Computed properties of Na2Ga2Se3Te (R3m)

Na2Ga2Se3Te was built from In2Ga2Se3Te (R3m; itself made from InSe by substitution) by replacing In by Na.

Method
Structure relaxed by PBE+D3(BJ) in a DFT program.

Computing times, on virtual CPUs of a shared Intel Xeon (Granite Rapids) server
Method | k-points | One run
PBE+D3(BJ) | 10×10×10 | 3.7 min on 2 CPUs
One run is the wall time to compute the 8-atom cell from scratch, at fixed geometry with those k-points, plus any analysis of its bands, orbitals and charges, which differs between methods.

A machine-learned potential finds that this structure, once disturbed, distorts and gains at least 290 meV per atom. The density of states is a broadened average over interpolated bands, and can be 20% or more from the value at the Fermi level itself.

Structure
The crystal is trigonal (R3m). Its primitive cell in POSCAR format:
Na2Ga2Se3Te
1.0
-3.7459 0 0
1.8729 -3.244 0
-1.8729 1.0813 17.494
Ga Se Na Te
2 3 2 1
Direct
0.0639 0.9361 0.8084
0.5557 0.4443 0.3329
0.4209 0.5791 0.7372
0.7979 0.2021 0.6063
0.9129 0.0871 0.2613
0.0081 0.9919 0.9758
0.4995 0.5005 0.5016
0.2989 0.7011 0.1033

Properties
Property | PBE+D3(BJ)
Formation energy (eV/atom) | −0.137
Volume per atom (Å³) | 26.57
Density of states at E_F (states/eV per atom) | 0.91

It has no band gap in PBE+D3(BJ), and the states at the Fermi level are mainly Se p and Ga p.